Computed properties of Co2Ni4CuPt3 (C2)

Co2Ni4CuPt3 was built from RuNi2Cu2 (Imm2; itself made from Ni by substitution) by replacing Ru by Co, then replacing 75% of the Cu by Pt in an ordered pattern.

VASP relaxed the cell in r2SCAN, with PBE PAW potentials (Co, Ni, Cu, Pt), a 500 eV cutoff, Gaussian smearing of 0.1 eV. A copy was also relaxed with PBEsol (VASP) and the machine-learned potential PET-OMat-S.

Computing times, on virtual CPUs of a shared Intel Xeon server
Method | k-points | One run
r2SCAN (VASP) | 8×8×8 | not given
PBEsol (VASP) | 8×8×8 | not given
PET-OMat-S | n/a | under 1 s on 1 CPU
PBEsol+DMFT (w2dynamics) | 8×8×8 | 23 min on 16 CPUs
One run is the wall time to compute the 10-atom cell from scratch, at fixed geometry with those k-points, plus any analysis of its bands, orbitals and charges, which differs between methods. DMFT's k-points and times are for primitive cells, which can have fewer atoms, and one run covers its bands and all the iterations of its loop.

r2SCAN tends to overstate a metal's moments. The density of states is a broadened average over interpolated bands, and can be 20% or more from the value at the Fermi level itself. The spins were started parallel, and another order may lie lower.

The crystal is monoclinic (C2). Its primitive cell in fractional coordinates:
a, b, c = 4.478, 4.476, 6.863 Å; α, β, γ = 84.1°, 109.04°, 108.36°
Ni 0.996 0 0.9921
Ni 0.4954 0.5 0.9908
Ni 0.3002 0.5 0.6005
Ni 0.8003 0 0.6006
Pt 0.1028 0.5 0.2055
Pt 0.6036 0 0.2072
Pt 0.396 0 0.792
Cu 0.8982 0.5 0.7964
Co 0.2026 0 0.4052
Co 0.7049 0.5 0.4098

At 0 K, PET-OMat-S finds no imaginary vibration in a supercell of 80 atoms. Its r2SCAN energy of mixing from CoNi2Cu2 and CoNi2Pt2 in the Imm2 structure is −10 meV/atom.

Property | r2SCAN | PBEsol | PET-OMat-S
Formation energy (eV/atom) | −0.078 | −0.051 | −0.063
Spin moment per atom (μB) | 0.79 | 0.68 | n/a
Volume per atom (Å³) | 12.34 | 12.03 | 12.50
Bulk modulus (GPa) | n/a | n/a | 191
Density of states within 0.4 eV of E_F (states/eV per atom) | 0.91 | 1.25 | n/a

It has no band gap in r2SCAN, and the states at the Fermi level are mainly Ni d and Co d. Dynamical mean-field theory (PBEsol+DMFT in w2dynamics; U = 7.3 eV and J = 0.88 eV on Co d; U = 8.5 eV and J = 0.93 eV on Ni d) describes the paramagnet at 600 K. Such results depend on U and J. The paramagnet is a metal whose quasiparticles are damped, so its mass enhancement is rough. It has a mass enhancement of 2.8 and unscreened d moments of up to 1.5 μB.